Computed properties of PdPtSbPb (P3m1)

PdPtSbPb was modelled from PdPtSbBi (P3m1; itself made from BiPd by substitution) by replacing Bi by Pb.

How was it computed?
PBEsol: plane-wave DFT (VASP), gave the structure
PET-OMAD-S: machine-learned potential, relaxed for itself

Computing times, on virtual CPUs of a shared server
Method | k-points | One run
PBEsol (VASP) | 10×10×7 | 60 s on 1 CPU
revTPSS (VASP) | 10×10×7 | 3.4 min on 1 CPU
PET-OMAD-S | n/a | under 1 s on 1 CPU
One run is the wall time to compute the 4-atom cell from scratch, at fixed geometry with those k-points, plus any analysis of its bands, orbitals and charges, which differs between methods.

The density of states is a broadened average over interpolated bands, and can be 20% or more from the value at the Fermi level itself. The Fermi velocity is from interpolated bands, which at times puts it 10 to 20% too low.

What does the calculation predict?
Property | Method and value
Formation energy (eV/atom) | PBEsol gives −0.351, PET-OMAD-S gives −0.339
Volume per atom (Å³) | PBEsol gives 20.96, PET-OMAD-S gives 20.99
Bulk modulus (GPa) | PET-OMAD-S gives 110
Density of states at E_F (states/eV per atom) | PBEsol gives 0.45
Mean Fermi velocity (10⁵ m/s) | PBEsol gives 7.6

It has no band gap in PBEsol. Local-orbital PBE in the program CP2K disagrees on the volume per atom, giving 22.50 Å³.

What is known of its stability?
At 0 K, PET-OMAD-S finds no imaginary vibration in a supercell of 32 atoms.

Where are the atoms?
The crystal is trigonal (P3m1). Its primitive cell in extended XYZ format, in Å:
4
Lattice="4.1793 0 0 -2.0897 3.6194 0 0 0 5.5428" pbc="T T T"
Pd 0 0 0.015
Sb 0 2.413 1.416
Pt 0 0 2.723
Pb 2.09 1.206 4.16